GaBNAs (Cmm2)

The starting structure is that of BN (Fmm2), with 1/2 of the N replaced by As and 1/2 of the B replaced by Ga in one ordered arrangement.

The geometry is from rVV10 (our DFT code, 420 eV cutoff) under symmetry constraints. Single-point runs followed with the hybrid HSE06+D3(BJ) (VASP) and the hybrid HISS+SOC (our DFT code). Values from r2SCAN+D3(BJ) (VASP) follow a separate relaxation.

Computing times, on virtual CPUs of a shared AMD EPYC server
Method | k-points | One run
rVV10 (our DFT code) | 13×13×7 | 44 s on 1 CPU
r2SCAN+D3(BJ) (VASP) | 13×13×7 | not given
mTASK (VASP) | 13×13×7 | not given
HISS+SOC (our DFT code) | 7×7×4 | 4.4 min on 4 CPUs
HSE06+D3(BJ) (VASP) | 7×7×4 | not given
RPA@r2SCAN (VASP) | n/a | not given
One run is the wall time to compute the 4-atom cell from scratch, at fixed geometry with those k-points, plus any analysis of its bands, orbitals and charges, which differs between methods. The RPA's time for a cell covers about twenty starts of its program, on the primitive cell and several k-meshes, which count as one run.

A machine-learned potential finds that this structure, once disturbed, distorts and gains at least 236 meV per atom. HISS is a doubly range-separated hybrid on PBE, with exact exchange only at middle range. The geometry comes from the rVV10 functional, which tends to make lattice constants too large, by up to about 3%.

The crystal is orthorhombic (Cmm2). Its primitive cell in extended XYZ format, in Å:
4
Lattice="1.6702 -3.785 0 1.6702 3.785 0 0 0 5.7413" pbc="T T T"
B 0 0 5.468
N 0 0 4.037
Ga 1.67 0 3.107
As 1.67 0 0.785

Ga has 1 As at 2.32 and 2 N at 1.91 Å; B has 2 As at 1.98 and 1 N at 1.43 Å.

Property | Method and value
Band gap (eV) | rVV10 gives 0.05, HSE06+D3(BJ) gives 1.01, HISS+SOC gives 1.16, r2SCAN+D3(BJ) gives 0.69
Formation energy (eV/atom) | rVV10 gives −0.012, r2SCAN+D3(BJ) gives −0.103
Volume per atom (Å³) | rVV10 gives 18.15, r2SCAN+D3(BJ) gives 17.58
Highest TO phonon at Γ (cm⁻¹) | rVV10 gives 1168

At 0 K, rVV10 finds it unstable, with imaginary vibration at the zone centre (down to 92i cm⁻¹). The RPA's numerical error is about 5 meV per atom in a crystal with a clear gap and 15 in one without, or at times three times that, so it doesn't resolve smaller differences. In RPA@r2SCAN (VASP), at the rVV10 geometry and so with some strain energy, this crystal's formation energy from the elements is −0.046 eV/atom.